Relaxed structures: BaCl2

Biaxial strain was applied to BaCl2 in the (001) plane. Positive strain is tensile. The atoms and the rest of the lattice relaxed, so that the only stress is the imposed one.

BaCl2 (Pnma), relaxed in PBEsol (VASP):
{"group": "Pnma", "cell": {"a": 7.762, "b": 4.675, "c": 9.331}, "sites": [["Ba", "4c", 0.2482, 0.25, 0.8825], ["Cl", "4c", 0.0288, 0.25, 0.1698], ["Cl", "4c", 0.1426, 0.25, 0.5698]]}

BaCl2 (Pnma), -1.2% biaxial strain in the (001) plane, relaxed in PBEsol (VASP):
{"group": "Pnma", "cell": {"a": 7.668, "b": 4.619, "c": 9.425}, "sites": [["Ba", "4c", 0.2484, 0.25, 0.8807], ["Cl", "4c", 0.0303, 0.25, 0.1711], ["Cl", "4c", 0.1446, 0.25, 0.57]]}

BaCl2 (Pnma), -2.4% biaxial strain in the (001) plane, relaxed in PBEsol (VASP):
{"group": "Pnma", "cell": {"a": 7.575, "b": 4.563, "c": 9.526}, "sites": [["Ba", "4c", 0.2487, 0.25, 0.8788], ["Cl", "4c", 0.0317, 0.25, 0.1726], ["Cl", "4c", 0.1469, 0.25, 0.5701]]}

BaCl2 (Pnma), -3.6% biaxial strain in the (001) plane, relaxed in PBEsol (VASP):
{"group": "Pnma", "cell": {"a": 7.482, "b": 4.507, "c": 9.637}, "sites": [["Ba", "4c", 0.2496, 0.25, 0.8766], ["Cl", "4c", 0.0327, 0.25, 0.1748], ["Cl", "4c", 0.1497, 0.25, 0.5699]]}

BaCl2 (Pnma), -3.6% biaxial strain in the (001) plane, other dimensions held, relaxed in PBEsol (VASP):
{"group": "Pnma", "cell": {"a": 7.482, "b": 4.507, "c": 9.332}, "sites": [["Ba", "4c", 0.2475, 0.25, 0.8773], ["Cl", "4c", 0.0353, 0.25, 0.1752], ["Cl", "4c", 0.1463, 0.25, 0.5681]]}
